Relaxed structures: In2GaAlP4

In In2GaAlP4, every P atom was replaced by N, As or Sb. Each began in the structure of In2GaAlP4, and the atoms and the lattice relaxed within its symmetry.

In2GaAlP4 (P3m1), relaxed in r2SCAN (our DFT code):
{"group": "P3m1", "cell": {"a": 4.006, "c": 13.249}, "sites": [["Al", "1a", 0, 0, 0.7429], ["Ga", "1c", "2/3", "1/3", 0.508], ["In", "1a", 0, 0, 0.2583], ["In", "1c", "2/3", "1/3", 0.9942], ["P", "1a", 0, 0, 0.4515], ["P", "1a", 0, 0, 0.9215], ["P", "1c", "2/3", "1/3", 0.1859], ["P", "1c", "2/3", "1/3", 0.6877]]}

In2GaAlP4 (P3m1), relaxed in BEEF-vdW (VASP):
{"group": "P3m1", "cell": {"a": 4.047, "c": 13.393}, "sites": [["Al", "1a", 0, 0, 0.743], ["Ga", "1c", "2/3", "1/3", 0.5088], ["In", "1a", 0, 0, 0.2581], ["In", "1c", "2/3", "1/3", 0.9935], ["P", "1a", 0, 0, 0.4516], ["P", "1a", 0, 0, 0.9207], ["P", "1c", "2/3", "1/3", 0.1856], ["P", "1c", "2/3", "1/3", 0.6888]]}

In2GaAlP4 (P3m1), relaxed in WC (SIESTA):
{"group": "P3m1", "cell": {"a": 4.02, "c": 13.281}, "sites": [["Al", "1a", 0, 0, 0.7426], ["Ga", "1c", "2/3", "1/3", 0.5078], ["In", "1a", 0, 0, 0.2582], ["In", "1c", "2/3", "1/3", 0.9942], ["P", "1a", 0, 0, 0.4513], ["P", "1a", 0, 0, 0.9218], ["P", "1c", "2/3", "1/3", 0.1861], ["P", "1c", "2/3", "1/3", 0.688]]}

In2GaAlN4 (P3m1), relaxed in BEEF-vdW (VASP):
{"group": "P3m1", "cell": {"a": 3.379, "c": 11.09}, "sites": [["Al", "1a", 0, 0, 0.7412], ["Ga", "1c", "2/3", "1/3", 0.5147], ["In", "1a", 0, 0, 0.2603], ["In", "1c", "2/3", "1/3", 0.9871], ["N", "1a", 0, 0, 0.4597], ["N", "1a", 0, 0, 0.9106], ["N", "1c", "2/3", "1/3", 0.1834], ["N", "1c", "2/3", "1/3", 0.693]]}

In2GaAlN4 (P3m1), relaxed in HSE06 (our DFT code):
{"group": "P3m1", "cell": {"a": 3.336, "c": 10.894}, "sites": [["Al", "1a", 0, 0, 0.7411], ["Ga", "1c", "2/3", "1/3", 0.5139], ["In", "1a", 0, 0, 0.2599], ["In", "1c", "2/3", "1/3", 0.9872], ["N", "1a", 0, 0, 0.4592], ["N", "1a", 0, 0, 0.9122], ["N", "1c", "2/3", "1/3", 0.184], ["N", "1c", "2/3", "1/3", 0.6924]]}

In2GaAlN4 (P3m1), relaxed in WC (SIESTA):
{"group": "P3m1", "cell": {"a": 3.35, "c": 10.995}, "sites": [["Al", "1a", 0, 0, 0.7402], ["Ga", "1c", "2/3", "1/3", 0.5142], ["In", "1a", 0, 0, 0.2612], ["In", "1c", "2/3", "1/3", 0.9874], ["N", "1a", 0, 0, 0.46], ["N", "1a", 0, 0, 0.9111], ["N", "1c", "2/3", "1/3", 0.1837], ["N", "1c", "2/3", "1/3", 0.6921]]}

In2GaAlAs4 (P3m1), relaxed in WC (SIESTA):
{"group": "P3m1", "cell": {"a": 4.173, "c": 13.783}, "sites": [["Al", "1a", 0, 0, 0.743], ["As", "1a", 0, 0, 0.4505], ["As", "1a", 0, 0, 0.9227], ["As", "1c", "2/3", "1/3", 0.1861], ["As", "1c", "2/3", "1/3", 0.6881], ["Ga", "1c", "2/3", "1/3", 0.5073], ["In", "1a", 0, 0, 0.2577], ["In", "1c", "2/3", "1/3", 0.9946]]}

In2GaAlSb4 (P3m1), relaxed in r2SCAN (our DFT code):
{"group": "P3m1", "cell": {"a": 4.477, "c": 14.811}, "sites": [["Al", "1a", 0, 0, 0.744], ["Ga", "1c", "2/3", "1/3", 0.5059], ["In", "1a", 0, 0, 0.2571], ["In", "1c", "2/3", "1/3", 0.9958], ["Sb", "1a", 0, 0, 0.4489], ["Sb", "1a", 0, 0, 0.9248], ["Sb", "1c", "2/3", "1/3", 0.1866], ["Sb", "1c", "2/3", "1/3", 0.687]]}

In2GaAlSb4 (P3m1), relaxed in BEEF-vdW (VASP):
{"group": "P3m1", "cell": {"a": 4.557, "c": 15.088}, "sites": [["Al", "1a", 0, 0, 0.744], ["Ga", "1c", "2/3", "1/3", 0.5063], ["In", "1a", 0, 0, 0.2571], ["In", "1c", "2/3", "1/3", 0.9952], ["Sb", "1a", 0, 0, 0.4491], ["Sb", "1a", 0, 0, 0.9241], ["Sb", "1c", "2/3", "1/3", 0.1862], ["Sb", "1c", "2/3", "1/3", 0.6878]]}

In2GaAlSb4 (P3m1), relaxed in HSE06 (our DFT code):
{"group": "P3m1", "cell": {"a": 4.475, "c": 14.782}, "sites": [["Al", "1a", 0, 0, 0.7442], ["Ga", "1c", "2/3", "1/3", 0.5059], ["In", "1a", 0, 0, 0.2567], ["In", "1c", "2/3", "1/3", 0.9957], ["Sb", "1a", 0, 0, 0.4486], ["Sb", "1a", 0, 0, 0.9252], ["Sb", "1c", "2/3", "1/3", 0.1866], ["Sb", "1c", "2/3", "1/3", 0.6873]]}

In2GaAlSb4 (P3m1), relaxed in WC (SIESTA):
{"group": "P3m1", "cell": {"a": 4.484, "c": 14.802}, "sites": [["Al", "1a", 0, 0, 0.7435], ["Ga", "1c", "2/3", "1/3", 0.5055], ["In", "1a", 0, 0, 0.2573], ["In", "1c", "2/3", "1/3", 0.9958], ["Sb", "1a", 0, 0, 0.4491], ["Sb", "1a", 0, 0, 0.9249], ["Sb", "1c", "2/3", "1/3", 0.1868], ["Sb", "1c", "2/3", "1/3", 0.6871]]}

In2GaAlAs4 (P3m1), held on the lattice of In2GaAlP4, relaxed in r2SCAN (our DFT code):
{"group": "P3m1", "cell": {"a": 4.006, "c": 13.249}, "sites": [["Al", "1a", 0, 0, 0.7418], ["As", "1a", 0, 0, 0.4518], ["As", "1a", 0, 0, 0.9208], ["As", "1c", "2/3", "1/3", 0.1858], ["As", "1c", "2/3", "1/3", 0.6879], ["Ga", "1c", "2/3", "1/3", 0.5074], ["In", "1a", 0, 0, 0.2595], ["In", "1c", "2/3", "1/3", 0.995]]}

In2GaAlAs4 (P3m1), held on the lattice of In2GaAlP4, relaxed in PBEsol (our DFT code):
{"group": "P3m1", "cell": {"a": 3.993, "c": 13.19}, "sites": [["Al", "1a", 0, 0, 0.7414], ["As", "1a", 0, 0, 0.452], ["As", "1a", 0, 0, 0.921], ["As", "1c", "2/3", "1/3", 0.186], ["As", "1c", "2/3", "1/3", 0.6878], ["Ga", "1c", "2/3", "1/3", 0.507], ["In", "1a", 0, 0, 0.2597], ["In", "1c", "2/3", "1/3", 0.9952]]}

In2GaAlAs4 (P3m1), held on the lattice of In2GaAlP4, relaxed in BEEF-vdW (VASP):
{"group": "P3m1", "cell": {"a": 4.047, "c": 13.392}, "sites": [["Al", "1a", 0, 0, 0.7417], ["As", "1a", 0, 0, 0.4519], ["As", "1a", 0, 0, 0.9202], ["As", "1c", "2/3", "1/3", 0.1855], ["As", "1c", "2/3", "1/3", 0.6887], ["Ga", "1c", "2/3", "1/3", 0.5079], ["In", "1a", 0, 0, 0.2595], ["In", "1c", "2/3", "1/3", 0.9946]]}

In2GaAlAs4 (P3m1), held on the lattice of In2GaAlP4, relaxed in HSE06 (our DFT code):
{"group": "P3m1", "cell": {"a": 4.009, "c": 13.23}, "sites": [["Al", "1a", 0, 0, 0.7419], ["As", "1a", 0, 0, 0.4516], ["As", "1a", 0, 0, 0.9213], ["As", "1c", "2/3", "1/3", 0.1859], ["As", "1c", "2/3", "1/3", 0.6882], ["Ga", "1c", "2/3", "1/3", 0.5072], ["In", "1a", 0, 0, 0.2591], ["In", "1c", "2/3", "1/3", 0.9949]]}

In2GaAlAs4 (P3m1), held on the lattice of In2GaAlP4, relaxed in WC (SIESTA):
{"group": "P3m1", "cell": {"a": 4.02, "c": 13.281}, "sites": [["Al", "1a", 0, 0, 0.7415], ["As", "1a", 0, 0, 0.4517], ["As", "1a", 0, 0, 0.921], ["As", "1c", "2/3", "1/3", 0.186], ["As", "1c", "2/3", "1/3", 0.6881], ["Ga", "1c", "2/3", "1/3", 0.5071], ["In", "1a", 0, 0, 0.2594], ["In", "1c", "2/3", "1/3", 0.9951]]}
